Relaxed structures: LiVSi2O6

Films of LiVSi2O6 with (001) faces were cut to different thicknesses. Each has the bulk's composition, and bare surfaces. The in-plane lattice was held at the bulk's, and all atoms relaxed.

LiVSi2O6 (C2/c), spin-polarized, relaxed in r2SCAN:
{"group": "C2/c", "cell": {"a": 9.649, "b": 8.76, "c": 5.286, "beta": 110.64}, "sites": [["Li", "4e", 0, 0.2509, 0.75], ["O", "8f", 0.119, 0.4169, 0.6459], ["O", "8f", 0.129, 0.2565, 0.162], ["O", "8f", 0.1416, 0.0083, 0.4566], ["Si", "8f", 0.1986, 0.0896, 0.2355], ["V", "4e", 0, 0.4032, 0.25]]}

LiVSi2O6 (C2/c), spin-polarized, relaxed in PBEsol:
{"group": "C2/c", "cell": {"a": 9.754, "b": 8.562, "c": 5.258, "beta": 110.24}, "sites": [["Li", "4e", 0, 0.2332, 0.75], ["O", "8f", 0.117, 0.4093, 0.6527], ["O", "8f", 0.1306, 0.264, 0.1782], ["O", "8f", 0.1436, 0.01, 0.9334], ["Si", "8f", 0.2029, 0.0935, 0.2319], ["V", "4e", 0, 0.4126, 0.25]]}

The (001) surface of LiVSi2O6 (C2/c), 4.9 Å film, spin-polarized, relaxed in r2SCAN:
20
Lattice="6.5165 0.1069 0 -0.7381 6.4754 0 0 0 17.2792" pbc="T T F"
O 5.628 1.288 6.35
O 3.081 2.276 6.833
Li 0.821 1.246 6.933
Si 4.26 1.118 7.084
O 2.904 6.065 7.11
V 2.928 4.193 7.313
O 5.011 4.05 7.551
O 1.12 3.926 7.943
Si -0.247 4.681 8.304
O -0.157 6.257 8.494
O 4.582 1.513 8.786
Si 4.673 3.088 8.975
O 3.305 3.844 9.337
O 5.931 3.826 9.728
V 1.498 3.577 9.966
Si 0.904 0.176 10.195
O 1.522 1.705 10.169
Li 3.604 6.524 10.346
O 1.345 5.493 10.446
O 6.052 0.113 10.929

The (001) surface of LiVSi2O6 (C2/c), 4.9 Å film, spin-polarized, relaxed in PBEsol:
20
Lattice="6.4896 -0.0003 0 -0.8409 6.4349 0 0 0 17.2792" pbc="T T F"
O 5.607 1.269 6.375
O 2.998 2.173 6.836
Li 0.849 1.324 6.929
O 2.806 5.923 7.043
Si 4.222 1.041 7.074
V 2.865 4.092 7.318
O 4.933 3.942 7.538
O 1.068 3.854 7.96
Si -0.29 4.66 8.315
O -0.198 6.248 8.476
O 4.48 1.386 8.804
Si 4.572 2.974 8.964
O 3.213 3.781 9.319
O 5.839 3.692 9.741
V 1.417 3.542 9.962
Si 0.9 0.159 10.205
O 1.476 1.712 10.236
Li 3.433 6.311 10.35
O 1.284 5.461 10.443
O 5.165 6.365 10.905

The (001) surface of LiVSi2O6 (C2/c), 7.4 Å film, spin-polarized, relaxed in r2SCAN:
30
Lattice="6.5165 0.1069 0 -0.7381 6.4754 0 0 0 19.7461" pbc="T T F"
O 5.644 1.43 6.527
Li 0.848 1.913 6.692
O 3.059 2.343 6.823
O 4.949 4.392 7.033
Si 4.233 1.207 7.164
V 3.077 4.259 7.247
O 2.877 6.135 7.169
O 1.07 3.868 7.753
Si -0.384 4.504 8.042
O -0.171 6.06 8.54
O 4.405 1.443 8.873
O 3.278 3.919 9.206
O 5.802 3.696 9.511
Si 4.403 2.829 9.695
V 1.391 3.631 9.873
Li 3.606 6.154 9.873
Si 0.944 0.038 10.052
O 1.622 1.538 10.235
O 1.432 5.539 10.54
O 5.348 6.442 10.873
O 4.002 2.397 11.206
Si 2.487 1.984 11.704
O 1.668 3.343 11.993
V 1.796 5.384 12.5
O 3.681 5.428 12.577
Si 5.136 6.242 12.582
O 2.423 0.782 12.714
O -0.102 5.118 12.923
Li -0.242 2.87 13.054
O 5.912 1.194 13.219

The (001) surface of LiVSi2O6 (C2/c), 7.4 Å film, spin-polarized, relaxed in PBEsol:
30
Lattice="6.4896 -0.0003 0 -0.8409 6.4349 0 0 0 19.7461" pbc="T T F"
O 5.617 1.383 6.57
Li 0.868 1.879 6.745
O 2.991 2.251 6.828
O 4.869 4.269 7.007
O 2.774 5.998 7.129
Si 4.191 1.136 7.175
V 3.009 4.16 7.255
O 1.026 3.783 7.758
Si -0.426 4.455 8.024
O -0.211 6.028 8.498
O 4.3 1.333 8.904
O 3.204 3.86 9.208
O 5.733 3.575 9.51
Si 4.313 2.74 9.705
V 1.323 3.575 9.873
Li 3.45 5.997 9.873
Si 0.108 6.432 10.041
O 1.593 1.513 10.236
O 1.362 5.476 10.538
O 5.204 6.236 10.842
O 3.954 2.372 11.248
Si 2.422 1.954 11.722
O 1.568 3.307 11.988
V 1.685 5.322 12.491
O 3.538 5.327 12.617
Si 5.023 6.102 12.571
O 2.393 0.746 12.739
O -0.206 5.057 12.918
Li -0.3 2.904 13.001
O 5.924 1.113 13.176

The (001) surface of LiVSi2O6 (C2/c), 9.9 Å film, spin-polarized, relaxed in r2SCAN:
40
Lattice="6.5165 0.1069 0 -0.7381 6.4754 0 0 0 22.213" pbc="T T F"
O 5.565 1.369 6.584
Li 0.824 1.601 6.827
O 2.952 2.198 6.845
O 4.903 4.254 6.933
Si 4.165 1.144 7.241
V 3.037 4.128 7.209
O 2.846 6.077 7.407
O 1.04 3.872 7.808
Si -0.476 4.441 7.976
O -0.381 6.001 8.424
O 4.338 1.452 8.962
O 3.223 3.888 9.256
Li 3.062 6.063 9.365
O 5.763 3.714 9.46
Si 4.388 2.847 9.741
O 1.269 1.618 9.765
V 1.335 3.497 9.781
Si 0.828 0.088 9.871
O 1.295 5.543 10.378
O 5.324 6.464 10.88
O 4.266 2.6 11.333
O 1.778 3.414 11.835
Si 2.983 2.394 12.342
O 2.542 0.864 12.448
V 1.738 5.46 12.433
Si 5.202 6.217 12.472
Li 0.012 2.894 12.848
O 3.827 5.35 12.753
O -0.149 5.07 12.957
O 5.99 1.137 13.251
O 3.454 2.956 13.789
Si 3.549 4.517 14.237
O 2.034 5.085 14.405
O 0.227 2.88 14.806
Si 6.163 1.444 14.972
V 0.036 4.829 15.004
O 4.687 4.81 15.28
O 0.859 0.284 15.368
Li 2.987 0.881 15.386
O 4.763 1.22 15.629

The (001) surface of LiVSi2O6 (C2/c), 9.9 Å film, spin-polarized, relaxed in PBEsol:
40
Lattice="6.4896 -0.0003 0 -0.8409 6.4349 0 0 0 22.213" pbc="T T F"
O 5.562 1.351 6.615
O 2.927 2.153 6.885
Li 0.829 1.67 7.024
O 4.805 4.127 6.95
Si 4.162 1.089 7.261
V 2.971 4.036 7.274
O 2.78 5.945 7.366
O 0.987 3.776 7.785
Si -0.506 4.387 7.98
O -0.415 5.969 8.378
O 4.283 1.351 8.989
O 3.161 3.827 9.25
Li 3.027 5.943 9.398
O 5.696 3.605 9.502
O 1.314 1.63 9.673
Si 0.901 0.108 9.832
Si 4.303 2.755 9.773
V 1.284 3.518 9.854
O 1.292 5.55 10.332
O 5.251 6.31 10.843
O 4.154 2.524 11.37
O 1.624 3.284 11.881
Si 2.855 2.292 12.381
V 1.631 5.317 12.359
Si 5.102 6.079 12.44
O 2.442 0.77 12.54
O 3.709 5.229 12.711
Li -0.112 2.891 12.815
O -0.246 5.008 12.963
O 5.962 1.048 13.224
O 3.331 2.866 13.835
Si 3.421 4.448 14.233
O 1.928 5.058 14.428
O 0.135 2.889 14.847
V -0.056 4.799 14.939
Si 6.083 1.311 14.952
Li 2.928 0.73 15.189
O 0.829 0.246 15.328
O 4.6 4.707 15.263
O 4.683 1.048 15.598
